Relaxed structures: RhPd2In6

Films of RhPd2In6 with (11-20) faces were cut to different thicknesses. Each has the bulk's composition, and bare surfaces. Indices refer to the conventional cell of the ordered crystal (P-3m1). On the cubic axes of the simpler crystal in which Rh and Pd aren't told apart, (11-20) is of the type {110}. The in-plane lattice was held at the bulk's, and all atoms relaxed.

RhPd2In6 (P-3m1), relaxed in PBEsol:
{"group": "P-3m1", "cell": {"a": 4.512, "c": 10.796}, "sites": [["In", "2c", 0, 0, 0.2489], ["In", "2d", "1/3", "2/3", 0.0765], ["In", "2d", "1/3", "2/3", 0.5863], ["Pd", "2d", "1/3", "2/3", 0.3325], ["Rh", "1a", 0, 0, 0]]}

The (11-20) surface of RhPd2In6 (P-3m1), 4.5 Å film, relaxed in r2SCAN:
18
Lattice="10.8483 0 0 0 7.8659 0 0 0 15.2318" pbc="T T F"
In 4.464 1.275 6.414
In 9.936 1.449 6.418
In 2.693 3.848 6.436
In 8.155 4.017 6.436
In 0.913 6.417 6.418
In 6.385 6.591 6.414
Pd 7.208 1.367 6.541
Pd 3.641 6.499 6.541
Rh 0 3.933 6.821
Rh 0 0 8.411
Pd 3.641 2.566 8.69
Pd 7.208 5.3 8.69
In 8.155 0.084 8.796
In 0.913 2.484 8.814
In 6.385 2.658 8.818
In 4.464 5.208 8.818
In 9.936 5.382 8.814
In 2.693 7.781 8.796

The (11-20) surface of RhPd2In6 (P-3m1), 4.5 Å film, relaxed in PBEsol:
18
Lattice="10.7973 0 0 0 7.8152 0 0 0 15.2318" pbc="T T F"
In 4.453 1.268 6.432
In 9.9 1.42 6.423
In 0.897 6.395 6.423
In 6.345 6.547 6.432
Pd 7.182 1.349 6.547
In 2.678 3.844 6.452
In 8.119 3.972 6.452
Pd 3.615 6.466 6.547
Rh 0 3.908 6.792
Rh 0 0 8.439
Pd 3.615 2.558 8.685
Pd 7.182 5.257 8.685
In 8.119 0.064 8.78
In 0.897 2.488 8.809
In 6.345 2.639 8.8
In 4.453 5.176 8.8
In 9.9 5.328 8.809
In 2.678 7.751 8.78

The (11-20) surface of RhPd2In6 (P-3m1), 6.7 Å film, relaxed in r2SCAN:
27
Lattice="10.8483 0 0 0 7.8659 0 0 0 17.4636" pbc="T T F"
In 4.483 1.327 6.387
In 2.711 3.895 6.371
In 8.137 3.971 6.371
In 6.365 6.539 6.387
Pd 7.222 1.316 6.544
Rh 0 3.933 6.545
Pd 3.626 6.55 6.544
In 9.953 1.395 6.572
In 0.895 6.471 6.572
Rh 0 0 8.732
In 2.725 0.055 8.732
Pd 3.614 2.645 8.732
In 6.352 2.63 8.732
In 0.881 2.663 8.732
In 4.497 5.236 8.732
Pd 7.234 5.221 8.732
In 9.968 5.203 8.732
In 8.124 7.811 8.732
Pd 7.222 1.316 10.92
In 9.953 1.395 10.892
Rh 0 3.933 10.918
In 0.895 6.471 10.892
Pd 3.626 6.55 10.92
In 4.483 1.327 11.077
In 2.711 3.895 11.093
In 8.137 3.971 11.093
In 6.365 6.539 11.077

The (11-20) surface of RhPd2In6 (P-3m1), 6.7 Å film, relaxed in PBEsol:
27
Lattice="10.7973 0 0 0 7.8152 0 0 0 17.4636" pbc="T T F"
In 4.466 1.318 6.406
In 2.698 3.882 6.396
In 8.1 3.933 6.396
In 6.331 6.498 6.406
Pd 7.192 1.304 6.549
Pd 3.605 6.511 6.549
In 9.91 1.374 6.567
Rh 0 3.908 6.558
In 0.887 6.441 6.567
Rh 0 0 8.732
In 2.711 0.053 8.732
In 0.875 2.638 8.732
Pd 3.595 2.633 8.732
In 6.317 2.607 8.732
In 4.48 5.209 8.732
Pd 7.203 5.183 8.732
In 9.922 5.177 8.732
In 8.086 7.762 8.732
Pd 7.192 1.304 10.915
In 9.91 1.374 10.897
Rh 0 3.908 10.906
In 0.887 6.441 10.897
Pd 3.605 6.511 10.915
In 4.466 1.318 11.057
In 2.698 3.882 11.068
In 8.1 3.933 11.068
In 6.331 6.498 11.057

The (11-20) surface of RhPd2In6 (P-3m1), 8.9 Å film, relaxed in r2SCAN:
36
Lattice="10.8483 0 0 0 7.8659 0 0 0 19.6953" pbc="T T F"
In 4.501 1.294 6.407
In 2.682 3.913 6.395
In 8.166 3.953 6.395
In 6.347 6.572 6.407
Pd 7.231 1.325 6.541
In 9.971 1.408 6.498
In 0.877 6.458 6.498
Pd 3.618 6.541 6.541
Rh 0 3.933 6.589
Rh 0 0 8.624
In 2.702 0.018 8.722
Pd 3.607 2.62 8.701
In 6.353 2.633 8.729
In 4.495 5.233 8.729
Pd 7.241 5.246 8.701
In 8.146 7.848 8.722
In 0.853 2.649 8.777
In 9.996 5.217 8.777
In 9.996 1.284 10.919
In 0.853 6.582 10.919
In 4.495 1.3 10.966
Pd 7.241 1.313 10.995
In 8.146 3.915 10.973
In 2.702 3.951 10.973
Pd 3.607 6.553 10.995
In 6.353 6.565 10.966
Rh 0 3.933 11.072
Rh 0 0 13.107
In 0.877 2.525 13.197
Pd 3.618 2.608 13.154
Pd 7.231 5.258 13.154
In 9.971 5.341 13.197
In 8.166 0.02 13.3
In 6.347 2.639 13.289
In 4.501 5.227 13.289
In 2.682 7.846 13.3

The (11-20) surface of RhPd2In6 (P-3m1), 8.9 Å film, relaxed in PBEsol:
36
Lattice="10.7973 0 0 0 7.8152 0 0 0 19.6953" pbc="T T F"
In 4.482 1.285 6.431
In 2.671 3.893 6.419
In 8.126 3.923 6.419
In 6.315 6.531 6.431
Pd 7.198 1.316 6.549
In 9.92 1.392 6.511
In 0.877 6.423 6.511
Pd 3.6 6.5 6.549
Rh 0 3.908 6.601
Rh 0 0 8.637
In 2.691 0.016 8.727
Pd 3.589 2.605 8.707
In 6.321 2.612 8.734
In 4.476 5.203 8.734
Pd 7.208 5.21 8.707
In 8.106 7.799 8.727
In 0.852 2.629 8.78
In 9.945 5.186 8.78
In 9.945 1.279 10.916
In 0.852 6.536 10.916
In 4.476 1.296 10.961
Pd 7.208 1.303 10.989
In 2.691 3.923 10.968
In 8.106 3.892 10.968
Pd 3.589 6.513 10.989
In 6.321 6.519 10.961
Rh 0 3.908 11.059
Rh 0 0 13.094
Pd 3.6 2.592 13.146
Pd 7.198 5.223 13.146
In 0.877 2.516 13.184
In 9.92 5.3 13.184
In 8.126 0.015 13.276
In 6.315 2.623 13.264
In 4.482 5.192 13.264
In 2.671 7.8 13.276
